Relaxed structures: ZrTiO4

Biaxial strain was applied to ZrTiO4 in the (001) plane. Positive strain is tensile. Indices refer to the conventional cell of the ordered crystal (C2). The atoms and the rest of the lattice relaxed, so that the only stress is the imposed one.

ZrTiO4 (C2), relaxed in r2SCAN (our DFT code):
{"group": "C2", "cell": {"a": 5.538, "b": 5.551, "c": 5.732, "beta": 118.17}, "sites": [["O", "4c", 0.1923, 0.1194, 0.8882], ["O", "4c", 0.2197, 0.8722, 0.4294], ["Ti", "2b", 0, 0.1507, 0.5], ["Zr", "2a", 0, 0.8661, 0]]}

ZrTiO4 (C2), relaxed in MS-PBEl (VASP):
{"group": "C2", "cell": {"a": 5.548, "b": 5.552, "c": 5.802, "beta": 118.14}, "sites": [["O", "4c", 0.1928, 0.1216, 0.8873], ["O", "4c", 0.2159, 0.8738, 0.4268], ["Ti", "2b", 0, 0.1395, 0.5], ["Zr", "2a", 0, 0.8698, 0]]}

ZrTiO4 (C2), -3% biaxial strain in the (001) plane, relaxed in r2SCAN (our DFT code):
{"group": "C2", "cell": {"a": 5.372, "b": 5.384, "c": 5.895, "beta": 116.92}, "sites": [["O", "4c", 0.1903, 0.3738, 0.879], ["O", "4c", 0.211, 0.1261, 0.4207], ["Ti", "2b", 0, 0.3759, 0.5], ["Zr", "2a", 0, 0.1243, 0]]}

ZrTiO4 (C2), -3% biaxial strain in the (001) plane, relaxed in PBEsol (our DFT code):
{"group": "C2", "cell": {"a": 5.355, "b": 5.366, "c": 5.877, "beta": 116.81}, "sites": [["O", "4c", 0.1911, 0.3728, 0.8789], ["O", "4c", 0.211, 0.1271, 0.4198], ["Ti", "2b", 0, 0.3762, 0.5], ["Zr", "2a", 0, 0.124, 0]]}

ZrTiO4 (C2), -3% biaxial strain in the (001) plane, relaxed in MS-PBEl (VASP):
{"group": "C2", "cell": {"a": 5.383, "b": 5.387, "c": 5.96, "beta": 116.69}, "sites": [["O", "4c", 0.1896, 0.3739, 0.8779], ["O", "4c", 0.2097, 0.126, 0.4182], ["Ti", "2b", 0, 0.3757, 0.5], ["Zr", "2a", 0, 0.1244, 0]]}

ZrTiO4 (C2), -1.5% biaxial strain in the (001) plane, relaxed in r2SCAN (our DFT code):
{"group": "C2", "cell": {"a": 5.455, "b": 5.468, "c": 5.812, "beta": 117.64}, "sites": [["O", "4c", 0.1903, 0.1219, 0.8838], ["O", "4c", 0.2152, 0.8725, 0.4253], ["Ti", "2b", 0, 0.1418, 0.5], ["Zr", "2a", 0, 0.8694, 0]]}

ZrTiO4 (C2), -1.5% biaxial strain in the (001) plane, relaxed in PBEsol (our DFT code):
{"group": "C2", "cell": {"a": 5.438, "b": 5.449, "c": 5.795, "beta": 117.62}, "sites": [["O", "4c", 0.1909, 0.1215, 0.8839], ["O", "4c", 0.2147, 0.8732, 0.4248], ["Ti", "2b", 0, 0.1412, 0.5], ["Zr", "2a", 0, 0.8695, 0]]}

ZrTiO4 (C2), +1.5% biaxial strain in the (001) plane, relaxed in r2SCAN (our DFT code) (doubtful: two programs disagree under PBEsol):
{"group": "C2", "cell": {"a": 5.621, "b": 5.634, "c": 5.666, "beta": 118.75}, "sites": [["O", "4c", 0.1942, 0.1179, 0.8924], ["O", "4c", 0.2238, 0.8716, 0.4329], ["Ti", "2b", 0, 0.1568, 0.5], ["Zr", "2a", 0, 0.8641, 0]]}

ZrTiO4 (C2), +1.5% biaxial strain in the (001) plane, relaxed in PBEsol (our DFT code) (doubtful: two programs disagree under PBEsol):
{"group": "C2", "cell": {"a": 5.604, "b": 5.615, "c": 5.642, "beta": 118.73}, "sites": [["O", "4c", 0.1949, 0.1174, 0.8929], ["O", "4c", 0.2236, 0.8723, 0.4331], ["Ti", "2b", 0, 0.1565, 0.5], ["Zr", "2a", 0, 0.864, 0]]}

ZrTiO4 (C2), +1.5% biaxial strain in the (001) plane, relaxed in MS-PBEl (VASP):
{"group": "C2", "cell": {"a": 5.633, "b": 5.637, "c": 5.747, "beta": 118.95}, "sites": [["O", "4c", 0.1942, 0.1207, 0.8917], ["O", "4c", 0.22, 0.8718, 0.4304], ["Ti", "2b", 0, 0.1469, 0.5], ["Zr", "2a", 0, 0.8682, 0]]}

ZrTiO4 (C2), +3% biaxial strain in the (001) plane, relaxed in r2SCAN (our DFT code):
{"group": "C2", "cell": {"a": 5.704, "b": 5.718, "c": 5.611, "beta": 119.31}, "sites": [["O", "4c", 0.1957, 0.1167, 0.896], ["O", "4c", 0.2278, 0.871, 0.4357], ["Ti", "2b", 0, 0.1619, 0.5], ["Zr", "2a", 0, 0.8627, 0]]}

ZrTiO4 (C2), +3% biaxial strain in the (001) plane, relaxed in PBEsol (our DFT code):
{"group": "C2", "cell": {"a": 5.687, "b": 5.698, "c": 5.585, "beta": 119.31}, "sites": [["O", "4c", 0.1966, 0.1163, 0.8968], ["O", "4c", 0.2277, 0.8716, 0.4362], ["Ti", "2b", 0, 0.1617, 0.5], ["Zr", "2a", 0, 0.8625, 0]]}

ZrTiO4 (C2), +3% biaxial strain in the (001) plane, relaxed in MS-PBEl (VASP):
{"group": "C2", "cell": {"a": 5.716, "b": 5.72, "c": 5.688, "beta": 119.39}, "sites": [["O", "4c", 0.1956, 0.1183, 0.8949], ["O", "4c", 0.2243, 0.8714, 0.433], ["Ti", "2b", 0, 0.1554, 0.5], ["Zr", "2a", 0, 0.8652, 0]]}

ZrTiO4 (C2), +3% biaxial strain in the (001) plane, other dimensions held, relaxed in r2SCAN (our DFT code):
{"group": "C2", "cell": {"a": 5.704, "b": 5.718, "c": 5.772, "beta": 118.89}, "sites": [["O", "4c", 0.1917, 0.1173, 0.8895], ["O", "4c", 0.2249, 0.8697, 0.4273], ["Ti", "2b", 0, 0.1623, 0.5], ["Zr", "2a", 0, 0.8636, 0]]}

ZrTiO4 (C2), +3% biaxial strain in the (001) plane, other dimensions held, relaxed in PBEsol (our DFT code):
{"group": "C2", "cell": {"a": 5.687, "b": 5.698, "c": 5.749, "beta": 118.87}, "sites": [["O", "4c", 0.1924, 0.1168, 0.8899], ["O", "4c", 0.2246, 0.8705, 0.4272], ["Ti", "2b", 0, 0.1622, 0.5], ["Zr", "2a", 0, 0.8632, 0]]}

ZrTiO4 (C2), +3% biaxial strain in the (001) plane, other dimensions held, relaxed in MS-PBEl (VASP):
{"group": "C2", "cell": {"a": 5.716, "b": 5.72, "c": 5.837, "beta": 118.83}, "sites": [["O", "4c", 0.1916, 0.1188, 0.8886], ["O", "4c", 0.2215, 0.8704, 0.425], ["Ti", "2b", 0, 0.1563, 0.5], ["Zr", "2a", 0, 0.8654, 0]]}
